Relaxed structures: LaAl3Ge2

One point defect at a time was put into LaAl3Ge2: Ge vacancy; Al-on-La antisite; H interstitial. The perfect cell has 48 atoms. Its lattice was held, and the atoms relaxed.

LaAl3Ge2 (P63/mmc), relaxed in r2SCAN:
{"group": "P6_3/mmc", "cell": {"a": 4.562, "c": 13.344}, "sites": [["Al", "2a", 0, 0, 0], ["Al", "4f", "1/3", "2/3", 0.588], ["Ge", "4f", "1/3", "2/3", 0.106], ["La", "2b", 0, 0, 0.25]]}

LaAl3Ge2 (P63/mmc), relaxed in PBEsol:
{"group": "P6_3/mmc", "cell": {"a": 4.553, "c": 13.113}, "sites": [["Al", "2a", 0, 0, 0], ["Al", "4f", "1/3", "2/3", 0.5916], ["Ge", "4f", "1/3", "2/3", 0.1075], ["La", "2b", 0, 0, 0.25]]}

A neutral Ge vacancy in LaAl3Ge2 (P63/mmc), 48-atom cell, relaxed in r2SCAN:
{"group": "P3m1", "cell": {"a": 9.125, "c": 13.344}, "sites": [["Al", "1a", 0, 0, 0.0821], ["Al", "1a", 0, 0, 0.4619], ["Al", "1b", "1/3", "2/3", 0.4987], ["Al", "1b", "1/3", "2/3", 0.9985], ["Al", "1c", "2/3", "1/3", 0.5899], ["Al", "1c", "2/3", "1/3", 0.9072], ["Al", "3d", 0.0011, 0.5006, 0.089], ["Al", "3d", 0.0057, 0.5028, 0.4092], ["Al", "3d", 0.1538, 0.3076, 0.588], ["Al", "3d", 0.1655, 0.3311, 0.9105], ["Al", "3d", 0.3376, 0.1688, 0.9984], ["Al", "3d", 0.3441, 0.172, 0.5016], ["Ge", "1a", 0, 0, 0.8866], ["Ge", "1c", "2/3", "1/3", 0.1033], ["Ge", "1c", "2/3", "1/3", 0.3943], ["Ge", "3d", 0.0032, 0.5016, 0.8948], ["Ge", "3d", 0.0069, 0.5035, 0.6032], ["Ge", "3d", 0.1606, 0.3213, 0.3928], ["Ge", "3d", 0.1652, 0.3304, 0.1047], ["La", "1b", "1/3", "2/3", 0.2478], ["La", "1b", "1/3", "2/3", 0.7487], ["La", "3d", 0.3352, 0.1676, 0.249], ["La", "3d", 0.3409, 0.1705, 0.75]]}

A neutral Ge vacancy in LaAl3Ge2 (P63/mmc), 48-atom cell, relaxed in PBEsol:
{"group": "P3m1", "cell": {"a": 9.106, "c": 13.113}, "sites": [["Al", "1a", 0, 0, 0.0868], ["Al", "1a", 0, 0, 0.4416], ["Al", "1b", "1/3", "2/3", 0.4997], ["Al", "1b", "1/3", "2/3", 0.9987], ["Al", "1c", "2/3", "1/3", 0.593], ["Al", "1c", "2/3", "1/3", 0.9064], ["Al", "3d", 0.0006, 0.5003, 0.0927], ["Al", "3d", 0.0042, 0.5021, 0.406], ["Al", "3d", 0.1508, 0.3017, 0.592], ["Al", "3d", 0.1656, 0.3312, 0.9066], ["Al", "3d", 0.3355, 0.1678, 0.9989], ["Al", "3d", 0.3427, 0.1713, 0.5019], ["Ge", "1a", 0, 0, 0.8858], ["Ge", "1c", "2/3", "1/3", 0.1069], ["Ge", "1c", "2/3", "1/3", 0.3921], ["Ge", "3d", 0.003, 0.5015, 0.8938], ["Ge", "3d", 0.0076, 0.5038, 0.6049], ["Ge", "3d", 0.163, 0.3259, 0.3915], ["Ge", "3d", 0.1656, 0.3312, 0.1062], ["La", "1b", "1/3", "2/3", 0.2481], ["La", "1b", "1/3", "2/3", 0.7487], ["La", "3d", 0.3329, 0.1664, 0.2494], ["La", "3d", 0.3423, 0.1712, 0.7509]]}

A neutral Al-on-La antisite in LaAl3Ge2 (P63/mmc), 48-atom cell, relaxed in r2SCAN:
{"group": "P-6m2", "cell": {"a": 9.125, "c": 13.344}, "sites": [["Al", "1a", 0, 0, 0], ["Al", "2g", 0, 0, 0.2454], ["Al", "2h", "1/3", "2/3", 0.3385], ["Al", "2i", "2/3", "1/3", 0.1684], ["Al", "6n", 0.0047, 0.5023, 0.2491], ["Al", "6n", 0.164, 0.328, 0.1565], ["Al", "6n", 0.335, 0.1675, 0.3352], ["Ge", "2h", "1/3", "2/3", 0.1431], ["Ge", "2i", "2/3", "1/3", 0.3615], ["Ge", "6n", 0.1666, 0.3332, 0.3537], ["Ge", "6n", 0.3296, 0.1648, 0.1399], ["La", "1b", 0, 0, 0.5], ["La", "3j", 0.5018, 0.0037, 0], ["La", "3k", 0.0048, 0.5024, 0.5]]}

A neutral Al-on-La antisite in LaAl3Ge2 (P63/mmc), 48-atom cell, relaxed in PBEsol:
{"group": "P-6m2", "cell": {"a": 9.106, "c": 13.113}, "sites": [["Al", "1a", 0, 0, 0], ["Al", "2g", 0, 0, 0.2453], ["Al", "2h", "1/3", "2/3", 0.3421], ["Al", "2i", "2/3", "1/3", 0.1651], ["Al", "6n", 0.0049, 0.5024, 0.2489], ["Al", "6n", 0.1639, 0.3278, 0.1514], ["Al", "6n", 0.3351, 0.1676, 0.3389], ["Ge", "2h", "1/3", "2/3", 0.1418], ["Ge", "2i", "2/3", "1/3", 0.3636], ["Ge", "6n", 0.1666, 0.3333, 0.3544], ["Ge", "6n", 0.3303, 0.1651, 0.1384], ["La", "1b", 0, 0, 0.5], ["La", "3j", 0.5019, 0.0038, 0], ["La", "3k", 0.005, 0.5025, 0.5]]}

A neutral H interstitial in LaAl3Ge2 (P63/mmc), 48-atom cell, relaxed in r2SCAN:
{"group": "P-6m2", "cell": {"a": 9.125, "c": 13.344}, "sites": [["Al", "2g", 0, 0, 0.341], ["Al", "2h", "1/3", "2/3", 0.1653], ["Al", "2i", "2/3", "1/3", 0.2493], ["Al", "6n", 0.0018, 0.5009, 0.3372], ["Al", "6n", 0.1643, 0.3287, 0.25], ["Al", "6n", 0.3337, 0.1669, 0.1604], ["Ge", "2g", 0, 0, 0.1436], ["Ge", "2h", "1/3", "2/3", 0.36], ["Ge", "6n", 0.0013, 0.5006, 0.1435], ["Ge", "6n", 0.3342, 0.1671, 0.3541], ["H", "1b", 0, 0, 0.5], ["La", "1e", "2/3", "1/3", 0], ["La", "1f", "2/3", "1/3", 0.5], ["La", "3j", 0.166, 0.3319, 0], ["La", "3k", 0.1623, 0.3245, 0.5]]}

A neutral H interstitial in LaAl3Ge2 (P63/mmc), 48-atom cell, relaxed in PBEsol:
{"group": "P-6m2", "cell": {"a": 9.106, "c": 13.113}, "sites": [["Al", "2g", 0, 0, 0.3412], ["Al", "2h", "1/3", "2/3", 0.1613], ["Al", "2i", "2/3", "1/3", 0.2493], ["Al", "6n", 0.0016, 0.5008, 0.3415], ["Al", "6n", 0.1654, 0.3308, 0.2499], ["Al", "6n", 0.3332, 0.1666, 0.1568], ["Ge", "2g", 0, 0, 0.14], ["Ge", "2h", "1/3", "2/3", 0.3619], ["Ge", "6n", 0.0006, 0.5003, 0.1424], ["Ge", "6n", 0.3342, 0.1671, 0.3555], ["H", "1b", 0, 0, 0.5], ["La", "1e", "2/3", "1/3", 0], ["La", "1f", "2/3", "1/3", 0.5], ["La", "3j", 0.167, 0.334, 0], ["La", "3k", 0.1615, 0.323, 0.5]]}
